Computed properties of Ca2BiTaO6 (I4/m)

Ca2BiTaO6 was modelled from Pb2BiTaO6 (I4/m; itself made from SrRuO3 by substitution) by replacing Pb by Ca.

Method
LDA: plane-wave DFT (our DFT code), gave the structure
HSE06@PBE: hybrid DFT (GPAW), at the LDA geometry
SevenNet-0: machine-learned potential, relaxed for itself

Computing times, on virtual CPUs of a shared Intel Xeon (Granite Rapids) server
Method | k-points | One run
LDA (our DFT code) | 6×6×6 | 19 s on 1 CPU
HSE06@PBE (GPAW) | 3×3×3 | not given
SevenNet-0 | n/a | under 1 s on 1 CPU
One run is the wall time to compute the 10-atom cell from scratch, at fixed geometry with those k-points, plus any analysis of its bands, orbitals and charges, which differs between methods.

A machine-learned potential finds that this structure, once disturbed, distorts and gains at least 99 meV per atom. The HSE06@PBE k-mesh misses a band edge, which was reached by a step of 0.33 eV along the LDA bands. Spin-orbit coupling is left out of the properties listed below, though the crystal holds Bi.

Properties
Property | Method and value
Band gap (eV) | LDA gives 2.34, HSE06@PBE gives 3.62
Formation energy (eV/atom) | LDA gives −2.755, SevenNet-0 gives −2.487
Volume per atom (Å³) | LDA gives 13.53, SevenNet-0 gives 14.44
Harmonic-mean electron mass (m_e) | LDA gives 0.683
Harmonic-mean hole mass (m_e) | LDA gives 0.46
Highest TO phonon at Γ (cm⁻¹) | LDA gives 823, SevenNet-0 gives 788

In LDA the gap is direct; the valence edge is mainly O p and Bi s; the conduction edge is mainly Ta d and Bi p.

Stability
At 0 K, LDA finds it unstable, with imaginary vibration at the zone centre (down to 209i cm⁻¹).

Structure
Tetragonal, I4/m (No. 87), with a = 5.697 Å, c = 8.341 Å
O 8h (0.318, 0.138, 0), 4e (0, 0, 0.234)
Ta 2a (0, 0, 0)
Ca 4d (0, 1/2, 1/4)
Bi 2b (0, 0, 1/2)

Ca has 8 O at 2.46 to 2.85 Å; Ta has 6 O at 1.95 to 1.97 Å; Bi has 6 O at 2.22 to 2.31 Å.